Computed properties of La2MoFePb2 (P-4m2)

La2MoFePb2 was derived from La2MoFeSi2 (P-4m2; itself made from LaMnSi by substitution) by replacing Si by Pb.

We optimised the atoms and lattice with plane-wave PBE in VASP, keeping the symmetry. For comparison we relaxed it with the machine-learned potential SevenNet-0.

Computing times, on virtual CPUs of a shared server
Method | k-points | One run
PBE (VASP) | 10×10×5 | 4.5 min on 8 CPUs
SevenNet-0 | n/a | under 1 s on 1 CPU
One run is the wall time to compute the 6-atom cell from scratch, at fixed geometry with those k-points, plus any analysis of its bands, orbitals and charges, which differs between methods.

A machine-learned potential finds that this structure, once disturbed, distorts and gains at least 149 meV per atom. The density of states is a broadened average over interpolated bands, and can be 20% or more from the value at the Fermi level itself. The spins were started parallel, and another order may lie lower.

Property | PBE | SevenNet-0
Formation energy (eV/atom) | 0.045 | −0.017
Spin moment per atom (μB) | 0.32 | n/a
Volume per atom (Å³) | 26.60 | 25.77
Density of states at E_F (states/eV per atom) | 1.36 | n/a

It has no band gap in PBE, and the states at the Fermi level are mainly Fe d and Mo d. PBE in the program GPAW has no result, as it didn't converge within the allowed steps. PBEsol in the program GPAW has no result, as it didn't converge within the allowed steps.

At 0 K, SevenNet-0 finds it unstable, with imaginary vibration at the zone centre (down to 65i cm⁻¹). In PBE it is unstable against its elements.

The crystal is tetragonal (P-4m2). Its primitive cell in POSCAR format:
La2MoFePb2
1.0
4.6517 0 0
0 4.6517 0
0 0 7.3746
Pb Fe Mo La
2 1 1 2
Direct
0 0.5 0.7805
0.5 0 0.2195
0.5 0.5 0
0 0 0
0 0.5 0.2978
0.5 0 0.7022